Relaxed structures: LaRh

In LaRh, a fraction x of the Rh atoms was replaced by Pd. Every composition used one cell of 8 atoms with 4 of these sites, and the atoms and the lattice relaxed.

LaRh (P21/m), relaxed in r2SCAN (our DFT code):
{"group": "P2_1/m", "cell": {"a": 3.967, "b": 4.142, "c": 6.08, "beta": 109.02}, "sites": [["La", "2e", 0.1386, 0.75, 0.2767], ["Rh", "2e", 0.4115, 0.75, 0.8234]]}

LaRh (P21/m), relaxed in PBEsol (our DFT code):
{"group": "P2_1/m", "cell": {"a": 3.927, "b": 4.113, "c": 5.935, "beta": 109.3}, "sites": [["La", "2e", 0.1387, 0.25, 0.2777], ["Rh", "2e", 0.4113, 0.25, 0.8224]]}

LaRh (P21/m), relaxed in TM (VASP):
{"group": "P2_1/m", "cell": {"a": 3.945, "b": 4.204, "c": 5.922, "beta": 109.44}, "sites": [["La", "2e", 0.139, 0.25, 0.2785], ["Rh", "2e", 0.4134, 0.25, 0.8264]]}

LaRh (P21/m), relaxed in optB88-vdW (CP2K):
{"group": "P2_1/m", "cell": {"a": 4.024, "b": 4.295, "c": 5.991, "beta": 109.57}, "sites": [["La", "2e", 0.1402, 0.75, 0.2796], ["Rh", "2e", 0.4112, 0.75, 0.8238]]}

La4PdRh3 (Cm), relaxed in PBEsol (our DFT code):
{"group": "Cm", "cell": {"a": 7.908, "b": 8.421, "c": 5.903, "beta": 110.16}, "sites": [["La", "2a", 0.1847, 0.5, 0.2635], ["La", "2a", 0.1986, 0, 0.2795], ["La", "4b", 0.0565, 0.245, 0.7198], ["Pd", "2a", 0.3301, 0.5, 0.8331], ["Rh", "2a", 0.3334, 0, 0.8157], ["Rh", "4b", 0.4201, 0.2499, 0.1843]]}

La2PdRh (Pm), relaxed in r2SCAN (our DFT code):
{"group": "Pm", "cell": {"a": 4.005, "b": 4.405, "c": 5.911, "beta": 109.78}, "sites": [["La", "1a", 0.1323, 0, 0.2643], ["La", "1b", 0.8564, 0.5, 0.7135], ["Pd", "1a", 0.4137, 0, 0.828], ["Rh", "1b", 0.5975, 0.5, 0.1942]]}

La2PdRh (Pm), relaxed in PBEsol (our DFT code):
{"group": "Pm", "cell": {"a": 3.956, "b": 4.348, "c": 5.812, "beta": 109.87}, "sites": [["La", "1a", 0.8576, 0, 0.715], ["La", "1b", 0.1329, 0.5, 0.266], ["Pd", "1b", 0.4143, 0.5, 0.8284], ["Rh", "1a", 0.5952, 0, 0.1906]]}

La2PdRh (Pm), relaxed in GAM (VASP) (doubtful: it relaxed to a cell whose proportions differ from the given one's by over 8%):
{"group": "Pm", "cell": {"a": 3.906, "b": 4.796, "c": 5.895, "beta": 109.32}, "sites": [["La", "1a", 0.1317, 0, 0.2636], ["La", "1b", 0.8611, 0.5, 0.722], ["Pd", "1a", 0.4124, 0, 0.825], ["Rh", "1b", 0.5949, 0.5, 0.1894]]}

La2PdRh (Pm), relaxed in TM (VASP):
{"group": "Pm", "cell": {"a": 3.951, "b": 4.434, "c": 5.828, "beta": 109.79}, "sites": [["La", "1a", 0.8588, 0, 0.7178], ["La", "1b", 0.1341, 0.5, 0.268], ["Pd", "1b", 0.4158, 0.5, 0.8318], ["Rh", "1a", 0.5913, 0, 0.1824]]}

La2PdRh (Pm), relaxed in HSE06 (our DFT code):
{"group": "Pm", "cell": {"a": 3.988, "b": 4.508, "c": 5.82, "beta": 110.0}, "sites": [["La", "1a", 0.1303, 0, 0.2618], ["La", "1b", 0.8558, 0.5, 0.7095], ["Pd", "1a", 0.4158, 0, 0.8304], ["Rh", "1b", 0.5981, 0.5, 0.1983]]}

La2PdRh (Pm), relaxed in optB88-vdW (CP2K):
{"group": "Pm", "cell": {"a": 4.008, "b": 4.506, "c": 5.937, "beta": 109.72}, "sites": [["La", "1a", 0.8597, 0, 0.7194], ["La", "1b", 0.1336, 0.5, 0.2672], ["Pd", "1b", 0.4125, 0.5, 0.8251], ["Rh", "1a", 0.5943, 0, 0.1884]]}

La4Pd3Rh (Cm), relaxed in r2SCAN (our DFT code):
{"group": "Cm", "cell": {"a": 7.924, "b": 9.157, "c": 5.898, "beta": 110.56}, "sites": [["La", "2a", 0.1801, 0.5, 0.2599], ["La", "2a", 0.2038, 0, 0.2919], ["La", "4b", 0.0605, 0.2387, 0.7343], ["Pd", "2a", 0.3182, 0.5, 0.8227], ["Pd", "4b", 0.418, 0.2542, 0.1753], ["Rh", "2a", 0.3408, 0, 0.8062]]}

La4Pd3Rh (Cm), relaxed in PBEsol (our DFT code):
{"group": "Cm", "cell": {"a": 7.806, "b": 9.05, "c": 5.796, "beta": 110.45}, "sites": [["La", "2a", 0.1809, 0.5, 0.2633], ["La", "2a", 0.2042, 0, 0.2893], ["La", "4b", 0.0598, 0.2374, 0.7328], ["Pd", "2a", 0.315, 0.5, 0.8239], ["Pd", "4b", 0.4181, 0.2543, 0.1742], ["Rh", "2a", 0.3441, 0, 0.8094]]}

LaPd (P21/m), relaxed in r2SCAN (our DFT code):
{"group": "P2_1/m", "cell": {"a": 3.978, "b": 4.643, "c": 5.893, "beta": 109.66}, "sites": [["La", "2e", 0.1344, 0.25, 0.2686], ["Pd", "2e", 0.4119, 0.25, 0.8241]]}

LaPd (P21/m), relaxed in PBEsol (our DFT code):
{"group": "P2_1/m", "cell": {"a": 3.925, "b": 4.576, "c": 5.806, "beta": 109.73}, "sites": [["La", "2e", 0.1352, 0.25, 0.2702], ["Pd", "2e", 0.4127, 0.25, 0.8254]]}

LaPd (P21/m), relaxed in TM (VASP):
{"group": "P2_1/m", "cell": {"a": 3.93, "b": 4.633, "c": 5.841, "beta": 109.65}, "sites": [["La", "2e", 0.1357, 0.75, 0.2717], ["Pd", "2e", 0.4157, 0.75, 0.8312]]}

LaPd (P21/m), relaxed in HSE06 (our DFT code):
{"group": "P2_1/m", "cell": {"a": 3.944, "b": 4.783, "c": 5.813, "beta": 109.81}, "sites": [["La", "2e", 0.1343, 0.75, 0.2696], ["Pd", "2e", 0.4143, 0.75, 0.8275]]}

LaPd (P21/m), relaxed in optB88-vdW (CP2K):
{"group": "P2_1/m", "cell": {"a": 3.987, "b": 4.69, "c": 5.937, "beta": 109.56}, "sites": [["La", "2e", 0.1349, 0.25, 0.2695], ["Pd", "2e", 0.4101, 0.25, 0.8211]]}
